Relaxed structures: MnGa4

In MnGa4, every Ga atom was replaced by Al, Zn, Ge or In. Each began in the structure of MnGa4, and the atoms and the lattice relaxed within its symmetry.

MnAl4 (Im-3m), spin-polarized, relaxed in r2SCAN:
{"group": "Im-3m", "cell": {"a": 5.635}, "sites": [["Al", "8c", 0.25, 0.25, 0.25], ["Mn", "2a", 0, 0, 0]]}

MnAl4 (Im-3m), spin-polarized, relaxed in HSE06:
{"group": "Im-3m", "cell": {"a": 5.689}, "sites": [["Al", "8c", 0.25, 0.25, 0.25], ["Mn", "2a", 0, 0, 0]]}

MnZn4 (Im-3m), spin-polarized, not the ground state, relaxed in r2SCAN:
{"group": "Im-3m", "cell": {"a": 5.734}, "sites": [["Mn", "2a", 0, 0, 0], ["Zn", "8c", 0.25, 0.25, 0.25]]}

MnZn4 (Im-3m), spin-polarized, not the ground state, relaxed in HSE06:
{"group": "Im-3m", "cell": {"a": 5.914}, "sites": [["Mn", "2a", 0, 0, 0], ["Zn", "8c", 0.25, 0.25, 0.25]]}

MnGe4 (Im-3m), spin-polarized, relaxed in HSE06:
{"group": "Im-3m", "cell": {"a": 5.781}, "sites": [["Ge", "8c", 0.25, 0.25, 0.25], ["Mn", "2a", 0, 0, 0]]}

MnIn4 (Im-3m), spin-polarized, relaxed in r2SCAN:
{"group": "Im-3m", "cell": {"a": 6.241}, "sites": [["In", "8c", 0.25, 0.25, 0.25], ["Mn", "2a", 0, 0, 0]]}

MnIn4 (Im-3m), spin-polarized, relaxed in PBEsol:
{"group": "Im-3m", "cell": {"a": 6.11}, "sites": [["In", "8c", 0.25, 0.25, 0.25], ["Mn", "2a", 0, 0, 0]]}

MnIn4 (Im-3m), spin-polarized, relaxed in HSE06:
{"group": "Im-3m", "cell": {"a": 6.353}, "sites": [["In", "8c", 0.25, 0.25, 0.25], ["Mn", "2a", 0, 0, 0]]}

MnAl4 (Im-3m), held on the lattice of MnGa4, spin-polarized, relaxed in r2SCAN:
{"group": "Im-3m", "cell": {"a": 5.572}, "sites": [["Al", "8c", 0.25, 0.25, 0.25], ["Mn", "2a", 0, 0, 0]]}

MnAl4 (Im-3m), held on the lattice of MnGa4, spin-polarized, relaxed in HSE06:
{"group": "Im-3m", "cell": {"a": 5.66}, "sites": [["Al", "8c", 0.25, 0.25, 0.25], ["Mn", "2a", 0, 0, 0]]}
